Relaxed structures: LiZrPtIn

Biaxial strain was applied to LiZrPtIn in the (001) plane. Positive strain is tensile. The atoms and the rest of the lattice relaxed, so that the only stress is the imposed one.

LiZrPtIn (F-43m), relaxed in vdW-DF3-opt2 (Quantum ESPRESSO):
{"group": "F-43m", "cell": {"a": 6.502}, "sites": [["In", "4d", 0.25, 0.25, 0.75], ["Li", "4a", 0, 0, 0], ["Pt", "4b", 0, 0, 0.5], ["Zr", "4c", 0.25, 0.25, 0.25]]}

LiZrPtIn (F-43m), relaxed in AM05 (SIESTA):
{"group": "F-43m", "cell": {"a": 6.477}, "sites": [["In", "4c", 0.25, 0.25, 0.25], ["Li", "4a", 0, 0, 0], ["Pt", "4b", 0, 0, 0.5], ["Zr", "4d", 0.25, 0.25, 0.75]]}

LiZrPtIn (F-43m), -1% biaxial strain in the (001) plane, relaxed in r2SCAN (VASP):
{"group": "I-4m2", "cell": {"a": 4.556, "c": 6.582}, "sites": [["In", "2c", 0, 0.5, 0.25], ["Li", "2a", 0, 0, 0], ["Pt", "2b", 0, 0, 0.5], ["Zr", "2d", 0, 0.5, 0.75]]}

LiZrPtIn (F-43m), -1% biaxial strain in the (001) plane, relaxed in PBEsol (Quantum ESPRESSO):
{"group": "I-4m2", "cell": {"a": 4.526, "c": 6.541}, "sites": [["In", "2c", 0, 0.5, 0.25], ["Li", "2a", 0, 0, 0], ["Pt", "2b", 0, 0, 0.5], ["Zr", "2d", 0, 0.5, 0.75]]}

LiZrPtIn (F-43m), -1% biaxial strain in the (001) plane, relaxed in vdW-DF3-opt2 (Quantum ESPRESSO):
{"group": "I-4m2", "cell": {"a": 4.552, "c": 6.58}, "sites": [["In", "2c", 0, 0.5, 0.25], ["Li", "2a", 0, 0, 0], ["Pt", "2b", 0, 0, 0.5], ["Zr", "2d", 0, 0.5, 0.75]]}

LiZrPtIn (F-43m), -1% biaxial strain in the (001) plane, relaxed in AM05 (SIESTA):
{"group": "I-4m2", "cell": {"a": 4.534, "c": 6.55}, "sites": [["In", "2c", 0, 0.5, 0.25], ["Li", "2a", 0, 0, 0], ["Pt", "2b", 0, 0, 0.5], ["Zr", "2d", 0, 0.5, 0.75]]}

LiZrPtIn (F-43m), +1% biaxial strain in the (001) plane, relaxed in r2SCAN (VASP):
{"group": "I-4m2", "cell": {"a": 4.648, "c": 6.436}, "sites": [["In", "2c", 0, 0.5, 0.25], ["Li", "2a", 0, 0, 0], ["Pt", "2b", 0, 0, 0.5], ["Zr", "2d", 0, 0.5, 0.75]]}

LiZrPtIn (F-43m), +1% biaxial strain in the (001) plane, relaxed in PBEsol (Quantum ESPRESSO):
{"group": "I-4m2", "cell": {"a": 4.617, "c": 6.395}, "sites": [["In", "2c", 0, 0.5, 0.25], ["Li", "2a", 0, 0, 0], ["Pt", "2b", 0, 0, 0.5], ["Zr", "2d", 0, 0.5, 0.75]]}

LiZrPtIn (F-43m), +1% biaxial strain in the (001) plane, relaxed in vdW-DF3-opt2 (Quantum ESPRESSO):
{"group": "I-4m2", "cell": {"a": 4.644, "c": 6.429}, "sites": [["In", "2d", 0, 0.5, 0.75], ["Li", "2a", 0, 0, 0], ["Pt", "2b", 0, 0, 0.5], ["Zr", "2c", 0, 0.5, 0.25]]}

LiZrPtIn (F-43m), +1% biaxial strain in the (001) plane, relaxed in AM05 (SIESTA):
{"group": "I-4m2", "cell": {"a": 4.626, "c": 6.408}, "sites": [["In", "2d", 0, 0.5, 0.75], ["Li", "2a", 0, 0, 0], ["Pt", "2b", 0, 0, 0.5], ["Zr", "2c", 0, 0.5, 0.25]]}

LiZrPtIn (F-43m), +2% biaxial strain in the (001) plane, relaxed in r2SCAN (VASP):
{"group": "I-4m2", "cell": {"a": 4.694, "c": 6.373}, "sites": [["In", "2c", 0, 0.5, 0.25], ["Li", "2a", 0, 0, 0], ["Pt", "2b", 0, 0, 0.5], ["Zr", "2d", 0, 0.5, 0.75]]}

LiZrPtIn (F-43m), +2% biaxial strain in the (001) plane, relaxed in PBEsol (Quantum ESPRESSO):
{"group": "I-4m2", "cell": {"a": 4.663, "c": 6.331}, "sites": [["In", "2d", 0, 0.5, 0.75], ["Li", "2a", 0, 0, 0], ["Pt", "2b", 0, 0, 0.5], ["Zr", "2c", 0, 0.5, 0.25]]}

LiZrPtIn (F-43m), +2% biaxial strain in the (001) plane, relaxed in vdW-DF3-opt2 (Quantum ESPRESSO):
{"group": "I-4m2", "cell": {"a": 4.69, "c": 6.362}, "sites": [["In", "2c", 0, 0.5, 0.25], ["Li", "2a", 0, 0, 0], ["Pt", "2b", 0, 0, 0.5], ["Zr", "2d", 0, 0.5, 0.75]]}

LiZrPtIn (F-43m), +2% biaxial strain in the (001) plane, relaxed in AM05 (SIESTA):
{"group": "I-4m2", "cell": {"a": 4.671, "c": 6.345}, "sites": [["In", "2c", 0, 0.5, 0.25], ["Li", "2a", 0, 0, 0], ["Pt", "2b", 0, 0, 0.5], ["Zr", "2d", 0, 0.5, 0.75]]}

LiZrPtIn (F-43m), +2% biaxial strain in the (001) plane, other dimensions held, relaxed in r2SCAN (VASP):
{"group": "I-4m2", "cell": {"a": 4.694, "c": 6.508}, "sites": [["In", "2c", 0, 0.5, 0.25], ["Li", "2a", 0, 0, 0], ["Pt", "2b", 0, 0, 0.5], ["Zr", "2d", 0, 0.5, 0.75]]}

LiZrPtIn (F-43m), +2% biaxial strain in the (001) plane, other dimensions held, relaxed in PBEsol (Quantum ESPRESSO):
{"group": "I-4m2", "cell": {"a": 4.663, "c": 6.465}, "sites": [["In", "2d", 0, 0.5, 0.75], ["Li", "2a", 0, 0, 0], ["Pt", "2b", 0, 0, 0.5], ["Zr", "2c", 0, 0.5, 0.25]]}

LiZrPtIn (F-43m), +2% biaxial strain in the (001) plane, other dimensions held, relaxed in vdW-DF3-opt2 (Quantum ESPRESSO):
{"group": "I-4m2", "cell": {"a": 4.69, "c": 6.502}, "sites": [["In", "2c", 0, 0.5, 0.25], ["Li", "2a", 0, 0, 0], ["Pt", "2b", 0, 0, 0.5], ["Zr", "2d", 0, 0.5, 0.75]]}

LiZrPtIn (F-43m), +2% biaxial strain in the (001) plane, other dimensions held, relaxed in AM05 (SIESTA):
{"group": "I-4m2", "cell": {"a": 4.671, "c": 6.477}, "sites": [["In", "2c", 0, 0.5, 0.25], ["Li", "2a", 0, 0, 0], ["Pt", "2b", 0, 0, 0.5], ["Zr", "2d", 0, 0.5, 0.75]]}
